Relaxed structures: HfZrO4

Films of HfZrO4 with (110) faces were cut to different thicknesses. Each has the bulk's composition, and bare surfaces. The in-plane lattice was held at the bulk's, and all atoms relaxed.

HfZrO4 (I41/a), relaxed in LDA (VASP):
{"group": "I4_1/a", "origin": 2, "cell": {"a": 5.014, "c": 10.189}, "sites": [["Hf", "4a", 0, 0.25, 0.125], ["O", "16f", 0.2474, 0.0018, 0.2286], ["Zr", "4b", 0, 0.25, 0.625]]}

The (110) surface of HfZrO4 (I41/a), 3.5 Å film, relaxed in LDA (VASP):
12
Lattice="6.2069 -0.0003 0 -2.1571 5.82 0 0 0 14.804" pbc="T T F"
O 5.108 0.799 6.449
O -1.058 5.02 6.449
O 3.154 2.158 6.488
O 0.896 3.662 6.488
Zr 3.103 0 6.882
Hf -1.079 2.91 6.933
Hf 0 0 7.871
Zr 2.025 2.91 7.922
O 1.974 0.752 8.316
O 2.076 5.068 8.316
O 0.021 2.11 8.355
O 4.029 3.709 8.355

The (110) surface of HfZrO4 (I41/a), 3.5 Å film, relaxed in PBE (CP2K):
12
Lattice="6.3748 -0.0444 0 -2.2567 5.9621 0 0 0 14.804" pbc="T T F"
O 5.24 0.788 6.445
O -1.122 5.13 6.445
O 3.236 2.183 6.483
O 0.882 3.735 6.483
Zr 3.187 -0.022 6.906
Hf -1.128 2.981 6.968
Hf 0 0 7.836
Zr 2.059 2.959 7.898
O 2.011 0.754 8.321
O 2.107 5.164 8.321
O 0.006 2.149 8.359
O 4.112 3.769 8.359

The (110) surface of HfZrO4 (I41/a), 5.3 Å film, relaxed in LDA (VASP):
18
Lattice="6.2069 -0.0003 0 -2.1571 5.82 0 0 0 16.5766" pbc="T T F"
O 4.981 0.901 6.056
O -1.277 4.987 6.531
Zr 3.264 0.099 6.591
O 3.072 2.288 6.568
Hf 5.052 2.913 6.721
O 0.841 3.766 6.688
O 2.098 0.74 8.171
O -0.186 1.953 8.293
Zr 1.981 2.94 8.288
O 2.154 5.316 8.284
Hf -1.964 5.686 8.288
O 4.085 3.595 8.406
Hf 3.074 0.071 9.855
O 0.811 3.722 9.889
O 2.972 2.144 10.009
Zr 5.091 2.725 9.985
O -1.07 5.285 10.045
O 4.936 0.836 10.521

The (110) surface of HfZrO4 (I41/a), 5.3 Å film, relaxed in PBE (CP2K):
18
Lattice="6.3748 -0.0444 0 -2.2567 5.9621 0 0 0 16.5766" pbc="T T F"
O 5.117 1.005 5.902
Zr 3.488 0.147 6.532
O -1.515 5.017 6.477
O 3.182 2.333 6.601
Hf 5.181 3.001 6.734
O 0.803 3.861 6.703
O 2.163 0.672 8.078
O -0.222 1.922 8.324
Zr 2.018 2.988 8.288
O 2.239 5.458 8.252
Hf -2.003 5.785 8.288
O 4.239 3.656 8.499
Hf 3.105 0.017 9.843
O 0.777 3.824 9.874
O 3.036 2.123 9.975
Zr 5.192 2.596 10.044
O -1.113 5.596 10.099
O 4.954 0.771 10.675

The (110) surface of HfZrO4 (I41/a), 7.1 Å film, relaxed in LDA (VASP):
24
Lattice="6.2069 -0.0003 0 -2.1571 5.82 0 0 0 18.3491" pbc="T T F"
O 5.476 0.538 6.367
O 3.515 1.895 6.425
O 1.258 3.414 6.366
O -0.694 4.781 6.425
Zr 1.357 5.536 6.748
Hf -0.668 2.623 6.776
Zr 2.39 2.651 7.89
Hf -1.783 5.565 7.884
O 0.457 1.82 8.187
O 2.512 4.752 8.159
O 2.476 0.418 8.323
O 4.515 3.355 8.321
O 2.638 2.464 10.028
O -1.529 5.402 10.026
O 4.641 1.067 10.19
O 0.49 4 10.162
Hf 2.729 0.255 10.465
Zr 4.763 3.169 10.459
Zr 5.796 0.284 11.602
Hf 1.615 3.196 11.573
O 1.64 1.039 11.925
O 3.639 3.924 11.924
O -0.311 2.406 11.983
O 1.677 5.281 11.982

The (110) surface of HfZrO4 (I41/a), 7.1 Å film, relaxed in PBE (CP2K):
24
Lattice="6.3748 -0.0444 0 -2.2567 5.9621 0 0 0 18.3491" pbc="T T F"
O 5.616 0.524 6.346
O 1.247 3.484 6.343
O 3.606 1.911 6.389
O -0.751 4.887 6.401
Zr 1.365 5.64 6.746
Hf -0.691 2.674 6.783
Zr 2.448 2.682 7.844
Hf -1.862 5.693 7.835
O 2.585 4.818 8.121
O 0.485 1.829 8.152
O 2.562 0.397 8.326
O 4.639 3.376 8.32
O 2.667 2.52 10.029
O -1.631 5.543 10.023
O 4.72 1.077 10.228
O 0.446 4.111 10.197
Hf 2.793 0.247 10.514
Zr 4.857 3.213 10.505
Zr 5.94 0.255 11.603
Hf 1.622 3.266 11.566
O 1.681 1.053 11.948
O -0.316 2.456 12.006
O 3.699 3.985 11.961
O 1.689 5.372 12.003
